Relaxed structures: VTaCSe2

In VTaCSe2, every V atom was replaced by Ti or Fe. Each began in the structure of VTaCSe2, and the atoms and the lattice relaxed within its symmetry.

VTaCSe2 (P3m1), relaxed in rev-vdW-DF2 (VASP):
{"group": "P3m1", "cell": {"a": 3.229, "c": 8.917}, "sites": [["C", "1a", 0, 0, 0.1234], ["Se", "1b", "1/3", "2/3", 0.4288], ["Se", "1c", "2/3", "1/3", 0.7856], ["Ta", "1b", "1/3", "2/3", 0.9912], ["V", "1c", "2/3", "1/3", 0.2386]]}

VTaCSe2 (P3m1), relaxed in BEEF-vdW (VASP):
{"group": "P3m1", "cell": {"a": 3.251, "c": 9.366}, "sites": [["C", "1a", 0, 0, 0.1225], ["Se", "1b", "1/3", "2/3", 0.4141], ["Se", "1c", "2/3", "1/3", 0.8012], ["Ta", "1b", "1/3", "2/3", 0.9972], ["V", "1c", "2/3", "1/3", 0.2326]]}

VTaCSe2 (P3m1), relaxed in LDA (SIESTA):
{"group": "P3m1", "cell": {"a": 3.189, "c": 8.721}, "sites": [["C", "1a", 0, 0, 0.1238], ["Se", "1b", "1/3", "2/3", 0.4337], ["Se", "1c", "2/3", "1/3", 0.7803], ["Ta", "1b", "1/3", "2/3", 0.99], ["V", "1c", "2/3", "1/3", 0.2398]]}

TiTaCSe2 (P3m1), relaxed in rVV10 (our DFT code):
{"group": "P3m1", "cell": {"a": 3.327, "c": 9.055}, "sites": [["C", "1a", 0, 0, 0.1147], ["Se", "1b", "1/3", "2/3", 0.4342], ["Se", "1c", "2/3", "1/3", 0.7866], ["Ta", "1b", "1/3", "2/3", 0.9863], ["Ti", "1c", "2/3", "1/3", 0.2457]]}

TiTaCSe2 (P3m1), relaxed in rev-vdW-DF2 (VASP):
{"group": "P3m1", "cell": {"a": 3.288, "c": 8.973}, "sites": [["C", "1a", 0, 0, 0.1151], ["Se", "1b", "1/3", "2/3", 0.4349], ["Se", "1c", "2/3", "1/3", 0.7858], ["Ta", "1b", "1/3", "2/3", 0.9859], ["Ti", "1c", "2/3", "1/3", 0.2458]]}

TiTaCSe2 (P3m1), relaxed in BEEF-vdW (VASP):
{"group": "P3m1", "cell": {"a": 3.311, "c": 9.38}, "sites": [["C", "1a", 0, 0, 0.1147], ["Se", "1b", "1/3", "2/3", 0.4215], ["Se", "1c", "2/3", "1/3", 0.7998], ["Ta", "1b", "1/3", "2/3", 0.9913], ["Ti", "1c", "2/3", "1/3", 0.2403]]}

TiTaCSe2 (P3m1), relaxed in HSE06+D3(BJ) (our DFT code):
{"group": "P3m1", "cell": {"a": 3.237, "c": 8.659}, "sites": [["C", "1a", 0, 0, 0.1165], ["Se", "1b", "1/3", "2/3", 0.4416], ["Se", "1c", "2/3", "1/3", 0.7778], ["Ta", "1b", "1/3", "2/3", 0.981], ["Ti", "1c", "2/3", "1/3", 0.2507]]}

TiTaCSe2 (P3m1), relaxed in LDA (SIESTA):
{"group": "P3m1", "cell": {"a": 3.248, "c": 8.778}, "sites": [["C", "1a", 0, 0, 0.1154], ["Se", "1b", "1/3", "2/3", 0.4395], ["Se", "1c", "2/3", "1/3", 0.7809], ["Ta", "1b", "1/3", "2/3", 0.985], ["Ti", "1c", "2/3", "1/3", 0.2468]]}

FeTaCSe2 (P3m1), relaxed in rVV10 (our DFT code):
{"group": "P3m1", "cell": {"a": 3.3, "c": 8.588}, "sites": [["C", "1a", 0, 0, 0.137], ["Fe", "1c", "2/3", "1/3", 0.2261], ["Se", "1b", "1/3", "2/3", 0.4127], ["Se", "1c", "2/3", "1/3", 0.7888], ["Ta", "1b", "1/3", "2/3", 0.003]]}

FeTaCSe2 (P3m1), relaxed in rev-vdW-DF2 (VASP):
{"group": "P3m1", "cell": {"a": 3.259, "c": 8.51}, "sites": [["C", "1a", 0, 0, 0.1383], ["Fe", "1c", "2/3", "1/3", 0.2266], ["Se", "1b", "1/3", "2/3", 0.4123], ["Se", "1c", "2/3", "1/3", 0.7879], ["Ta", "1b", "1/3", "2/3", 0.0025]]}

FeTaCSe2 (P3m1), relaxed in BEEF-vdW (VASP):
{"group": "P3m1", "cell": {"a": 3.285, "c": 8.988}, "sites": [["C", "1a", 0, 0, 0.1354], ["Fe", "1c", "2/3", "1/3", 0.2211], ["Se", "1b", "1/3", "2/3", 0.3973], ["Se", "1c", "2/3", "1/3", 0.8052], ["Ta", "1b", "1/3", "2/3", 0.0086]]}

FeTaCSe2 (P3m1), relaxed in r2SCAN+rVV10 (our DFT code):
{"group": "P3m1", "cell": {"a": 3.257, "c": 8.524}, "sites": [["C", "1a", 0, 0, 0.1366], ["Fe", "1c", "2/3", "1/3", 0.2263], ["Se", "1b", "1/3", "2/3", 0.4091], ["Se", "1c", "2/3", "1/3", 0.7921], ["Ta", "1b", "1/3", "2/3", 0.0035]]}

FeTaCSe2 (P3m1), relaxed in HSE06+D3(BJ) (our DFT code):
{"group": "P3m1", "cell": {"a": 3.203, "c": 8.232}, "sites": [["C", "1a", 0, 0, 0.1377], ["Fe", "1c", "2/3", "1/3", 0.2304], ["Se", "1b", "1/3", "2/3", 0.4203], ["Se", "1c", "2/3", "1/3", 0.7807], ["Ta", "1b", "1/3", "2/3", 0.9985]]}

FeTaCSe2 (P3m1), relaxed in sX-LDA (VASP):
{"group": "P3m1", "cell": {"a": 3.197, "c": 8.747}, "sites": [["C", "1a", 0, 0, 0.1231], ["Fe", "1c", "2/3", "1/3", 0.2287], ["Se", "1b", "1/3", "2/3", 0.4169], ["Se", "1c", "2/3", "1/3", 0.7978], ["Ta", "1b", "1/3", "2/3", 0.0011]]}

FeTaCSe2 (P3m1), relaxed in LDA (SIESTA):
{"group": "P3m1", "cell": {"a": 3.217, "c": 8.307}, "sites": [["C", "1a", 0, 0, 0.1406], ["Fe", "1c", "2/3", "1/3", 0.2266], ["Se", "1b", "1/3", "2/3", 0.4175], ["Se", "1c", "2/3", "1/3", 0.782], ["Ta", "1b", "1/3", "2/3", 0.0009]]}
